Relaxed structures: V4Au2CN

In V4Au2CN, every Au atom was replaced by Cu or As. Each began in the structure of V4Au2CN, and the atoms and the lattice relaxed within its symmetry.

V4Au2CN (P-3m1), relaxed in N12 (VASP):
{"group": "P-3m1", "cell": {"a": 2.906, "c": 13.173}, "sites": [["Au", "2d", "1/3", "2/3", 0.7484], ["C", "1a", 0, 0, 0], ["N", "1b", 0, 0, 0.5], ["V", "2d", "1/3", "2/3", 0.0802], ["V", "2d", "1/3", "2/3", 0.4231]]}

V4Au2CN (P-3m1), relaxed in LDA (Quantum ESPRESSO):
{"group": "P-3m1", "cell": {"a": 2.886, "c": 13.004}, "sites": [["Au", "2d", "1/3", "2/3", 0.7483], ["C", "1a", 0, 0, 0], ["N", "1b", 0, 0, 0.5], ["V", "2d", "1/3", "2/3", 0.0817], ["V", "2d", "1/3", "2/3", 0.4219]]}

V4Au2CN (P-3m1), relaxed in r2SCAN+SOC (our DFT code):
{"group": "P-3m1", "cell": {"a": 2.93, "c": 13.147}, "sites": [["Au", "2d", "1/3", "2/3", 0.7482], ["C", "1a", 0, 0, 0], ["N", "1b", 0, 0, 0.5], ["V", "2d", "1/3", "2/3", 0.0813], ["V", "2d", "1/3", "2/3", 0.422]]}

V4Cu2CN (P-3m1), relaxed in PBEsol (our DFT code):
{"group": "P-3m1", "cell": {"a": 2.844, "c": 12.594}, "sites": [["C", "1a", 0, 0, 0], ["Cu", "2d", "1/3", "2/3", 0.7478], ["N", "1b", 0, 0, 0.5], ["V", "2d", "1/3", "2/3", 0.0876], ["V", "2d", "1/3", "2/3", 0.4158]]}

V4Cu2CN (P-3m1), relaxed in r2SCAN+SOC (our DFT code):
{"group": "P-3m1", "cell": {"a": 2.856, "c": 12.687}, "sites": [["C", "1a", 0, 0, 0], ["Cu", "2d", "1/3", "2/3", 0.7479], ["N", "1b", 0, 0, 0.5], ["V", "2d", "1/3", "2/3", 0.0877], ["V", "2d", "1/3", "2/3", 0.4154]]}

V4Cu2CN (P-3m1), relaxed in HSE06 (our DFT code):
{"group": "P-3m1", "cell": {"a": 2.844, "c": 12.751}, "sites": [["C", "1a", 0, 0, 0], ["Cu", "2d", "1/3", "2/3", 0.7473], ["N", "1b", 0, 0, 0.5], ["V", "2d", "1/3", "2/3", 0.086], ["V", "2d", "1/3", "2/3", 0.4181]]}

V4As2CN (P-3m1), relaxed in PBEsol (our DFT code):
{"group": "P-3m1", "cell": {"a": 3.051, "c": 11.36}, "sites": [["As", "2d", "1/3", "2/3", 0.7484], ["C", "1a", 0, 0, 0], ["N", "1b", 0, 0, 0.5], ["V", "2d", "1/3", "2/3", 0.0913], ["V", "2d", "1/3", "2/3", 0.4125]]}

V4As2CN (P-3m1), relaxed in N12 (VASP):
{"group": "P-3m1", "cell": {"a": 3.02, "c": 11.308}, "sites": [["As", "2d", "1/3", "2/3", 0.7489], ["C", "1a", 0, 0, 0], ["N", "1b", 0, 0, 0.5], ["V", "2d", "1/3", "2/3", 0.0921], ["V", "2d", "1/3", "2/3", 0.4113]]}

V4As2CN (P-3m1), relaxed in LDA (Quantum ESPRESSO):
{"group": "P-3m1", "cell": {"a": 3.033, "c": 11.271}, "sites": [["As", "2d", "1/3", "2/3", 0.7484], ["C", "1a", 0, 0, 0], ["N", "1b", 0, 0, 0.5], ["V", "2d", "1/3", "2/3", 0.0913], ["V", "2d", "1/3", "2/3", 0.4127]]}

V4As2CN (P-3m1), relaxed in r2SCAN+SOC (our DFT code):
{"group": "P-3m1", "cell": {"a": 3.098, "c": 11.265}, "sites": [["As", "2d", "1/3", "2/3", 0.7483], ["C", "1a", 0, 0, 0], ["N", "1b", 0, 0, 0.5], ["V", "2d", "1/3", "2/3", 0.0915], ["V", "2d", "1/3", "2/3", 0.4125]]}

V4As2CN (P-3m1), relaxed in HSE06 (our DFT code):
{"group": "P-3m1", "cell": {"a": 3.098, "c": 11.025}, "sites": [["As", "2d", "1/3", "2/3", 0.7484], ["C", "1a", 0, 0, 0], ["N", "1b", 0, 0, 0.5], ["V", "2d", "1/3", "2/3", 0.0915], ["V", "2d", "1/3", "2/3", 0.4145]]}

V4As2CN (P-3m1), held on the lattice of V4Au2CN, relaxed in r2SCAN (our DFT code):
{"group": "P-3m1", "cell": {"a": 2.933, "c": 13.176}, "sites": [["As", "2d", "1/3", "2/3", 0.7473], ["C", "1a", 0, 0, 0], ["N", "1b", 0, 0, 0.5], ["V", "2d", "1/3", "2/3", 0.0863], ["V", "2d", "1/3", "2/3", 0.4146]]}

V4As2CN (P-3m1), held on the lattice of V4Au2CN, relaxed in PBEsol (our DFT code):
{"group": "P-3m1", "cell": {"a": 2.908, "c": 13.127}, "sites": [["As", "2d", "1/3", "2/3", 0.7479], ["C", "1a", 0, 0, 0], ["N", "1b", 0, 0, 0.5], ["V", "2d", "1/3", "2/3", 0.0865], ["V", "2d", "1/3", "2/3", 0.4152]]}

V4As2CN (P-3m1), held on the lattice of V4Au2CN, relaxed in r2SCAN+SOC (our DFT code):
{"group": "P-3m1", "cell": {"a": 2.93, "c": 13.148}, "sites": [["As", "2d", "1/3", "2/3", 0.7475], ["C", "1a", 0, 0, 0], ["N", "1b", 0, 0, 0.5], ["V", "2d", "1/3", "2/3", 0.0865], ["V", "2d", "1/3", "2/3", 0.4145]]}

V4As2CN (P-3m1), held on the lattice of V4Au2CN, relaxed in HSE06 (our DFT code):
{"group": "P-3m1", "cell": {"a": 2.921, "c": 13.114}, "sites": [["As", "2d", "1/3", "2/3", 0.7467], ["C", "1a", 0, 0, 0], ["N", "1b", 0, 0, 0.5], ["V", "2d", "1/3", "2/3", 0.0851], ["V", "2d", "1/3", "2/3", 0.4168]]}
